Relaxed structures: TaW3Se8

In TaW3Se8, one Se atom in 16 (site 4 of 4) was replaced by As or Br. All runs used one cell of 24 atoms, in which the atoms and the lattice relaxed.

TaW3Se8 (Imm2), relaxed in r2SCAN+D3(BJ):
{"group": "Imm2", "cell": {"a": 3.337, "b": 25.923, "c": 5.783}, "sites": [["Se", "4d", 0, 0.0633, 0.6694], ["Se", "4d", 0, 0.1864, 0.3334], ["Se", "4d", 0, 0.3136, 0.3335], ["Se", "4d", 0, 0.4345, 0.6642], ["Ta", "2a", 0, 0, 0.3254], ["W", "2b", 0, 0.5, 0.34], ["W", "4d", 0, 0.25, 0.6668]]}

TaW3Se8 (Imm2), relaxed in rVV10:
{"group": "Imm2", "cell": {"a": 3.391, "b": 26.148, "c": 5.875}, "sites": [["Se", "4d", 0, 0.0641, 0.6693], ["Se", "4d", 0, 0.1857, 0.3334], ["Se", "4d", 0, 0.3143, 0.3334], ["Se", "4d", 0, 0.434, 0.6643], ["Ta", "2a", 0, 0, 0.3266], ["W", "2b", 0, 0.5, 0.3389], ["W", "4d", 0, 0.25, 0.6667]]}

As substituting for Se (site 4 of 4) in TaW3Se8 (Imm2), 1 in 16, relaxed in r2SCAN+D3(BJ):
24
Lattice="-6.6712 -0.0001 0 -3.3356 0.0031 5.7865 1.668 12.9482 2.9002" pbc="T T T"
Se -1.668 1.61 1.006
Se -5.004 1.738 0.98
Se -3.334 4.84 1.928
Se -0.001 4.841 1.93
Se -3.336 8.136 1.928
Se 0.001 8.137 1.927
Se -6.668 1.654 3.831
Se -3.339 1.654 3.831
W -6.67 6.492 3.857
W -3.336 6.488 3.856
As -3.335 11.175 3.891
Se 0 11.3 3.908
Se -5.004 4.839 4.823
Se -1.667 4.841 4.82
Se -4.999 8.139 4.819
Se -1.672 8.138 4.82
W -4.888 12.925 4.792
W -1.783 12.925 4.792
Ta -8.339 0.004 4.892
W -8.339 6.491 6.749
W -5.003 6.492 6.749
Se -5.011 11.282 6.745
Se -1.66 11.283 6.745
Ta -3.335 12.937 7.736

As substituting for Se (site 4 of 4) in TaW3Se8 (Imm2), 1 in 16, relaxed in rVV10:
24
Lattice="-6.7748 -0.0001 0 -3.3874 0.0024 5.8765 1.6939 13.0829 2.9435" pbc="T T T"
Se -1.694 1.651 1.021
Se -5.081 1.771 0.992
Se -3.386 4.869 1.957
Se -0.001 4.87 1.959
Se -3.388 8.232 1.958
Se 0.001 8.233 1.957
Se -6.771 1.693 3.891
Se -3.392 1.693 3.891
W -3.388 6.55 3.915
W -6.774 6.554 3.916
As -3.387 11.278 3.95
Se 0 11.402 3.965
Se -5.082 4.868 4.897
Se -1.693 4.87 4.894
Se -5.077 8.235 4.894
Se -1.697 8.233 4.894
W -4.97 13.064 4.865
W -1.804 13.064 4.865
Ta -8.468 0.012 4.957
Se -5.088 11.389 6.85
Se -1.686 11.389 6.85
W -8.469 6.553 6.854
W -5.081 6.554 6.853
Ta -3.387 13.076 7.862

Br substituting for Se (site 4 of 4) in TaW3Se8 (Imm2), 1 in 16, relaxed in r2SCAN+D3(BJ):
24
Lattice="-6.6687 0 0 -3.3344 -0.0024 5.7727 1.6672 13.0025 2.881" pbc="T T T"
Se -5.002 1.635 0.98
Se -1.667 1.683 0.99
W -6.701 0.015 1.947
W -3.302 0.015 1.947
Se -3.335 4.842 1.92
Se 0.001 4.841 1.92
Se -3.334 8.142 1.921
Se 0 8.145 1.922
Se -6.674 1.707 3.823
Se -3.329 1.707 3.823
W -6.669 6.491 3.844
W -3.334 6.49 3.845
Br -3.334 11.3 3.862
Se 0 11.349 3.86
Ta -8.336 0.023 4.768
Ta -5.002 0.016 4.805
Se -5.002 4.841 4.807
Se -1.667 4.84 4.808
Se -5.003 8.139 4.809
Se -1.666 8.14 4.808
W -8.337 6.491 6.733
W -5 6.49 6.733
Se -4.998 11.327 6.716
Se -1.671 11.327 6.716

Br substituting for Se (site 4 of 4) in TaW3Se8 (Imm2), 1 in 16, relaxed in rVV10:
24
Lattice="-6.7741 0 0 -3.3871 -0.0024 5.8631 1.6935 13.1285 2.9263" pbc="T T T"
Se -5.081 1.66 0.995
Se -1.694 1.719 1.001
W -6.816 0.014 1.982
W -3.345 0.014 1.982
Se -3.388 4.874 1.951
Se 0.001 4.872 1.951
Se -3.387 8.241 1.952
Se 0 8.244 1.953
Se -6.779 1.742 3.884
Se -3.383 1.742 3.884
W -6.774 6.555 3.905
W -3.387 6.555 3.906
Br -3.387 11.394 3.922
Se 0 11.436 3.917
Ta -8.468 0.021 4.834
Ta -5.081 0.015 4.879
Se -5.081 4.873 4.883
Se -1.693 4.872 4.884
Se -5.082 8.238 4.885
Se -1.692 8.238 4.884
W -8.469 6.556 6.839
W -5.079 6.555 6.84
Se -5.077 11.415 6.822
Se -1.697 11.415 6.822
